Relaxed structures: LiNbO3

A uniaxial stress strained LiNbO3 along [0001]. Positive strain is tensile. The atoms and the rest of the lattice relaxed, so that the only stress is the imposed one.

LiNbO3 (R3c), -1.6% uniaxial strain along [0001], relaxed in PBEsol (VASP):
{"group": "R3c", "cell": {"a": 5.156, "c": 13.593}, "sites": [["Li", "6a", 0, 0, 0.2838], ["Nb", "6a", 0, 0, 0.0026], ["O", "18b", 0.0471, 0.3445, 0.0673]]}

LiNbO3 (R3c), -0.8% uniaxial strain along [0001], relaxed in PBEsol (VASP):
{"group": "R3c", "cell": {"a": 5.144, "c": 13.703}, "sites": [["Li", "6a", 0, 0, 0.2844], ["Nb", "6a", 0, 0, 0.0025], ["O", "18b", 0.047, 0.3443, 0.0671]]}

LiNbO3 (R3c), +0.8% uniaxial strain along [0001], relaxed in PBEsol (VASP):
{"group": "R3c", "cell": {"a": 5.122, "c": 13.924}, "sites": [["Li", "6a", 0, 0, 0.2854], ["Nb", "6a", 0, 0, 0.0023], ["O", "18b", 0.0467, 0.3439, 0.0668]]}

LiNbO3 (R3c), +1.6% uniaxial strain along [0001], relaxed in PBEsol (VASP):
{"group": "R3c", "cell": {"a": 5.111, "c": 14.035}, "sites": [["Li", "6a", 0, 0, 0.2859], ["Nb", "6a", 0, 0, 0.0023], ["O", "18b", 0.0466, 0.3437, 0.0667]]}

LiNbO3 (R3c), +1.6% uniaxial strain along [0001], other dimensions held, relaxed in PBEsol (VASP):
{"group": "R3c", "cell": {"a": 5.133, "c": 14.035}, "sites": [["Li", "6a", 0, 0, 0.2857], ["Nb", "6a", 0, 0, 0.0024], ["O", "18b", 0.0483, 0.3433, 0.0667]]}
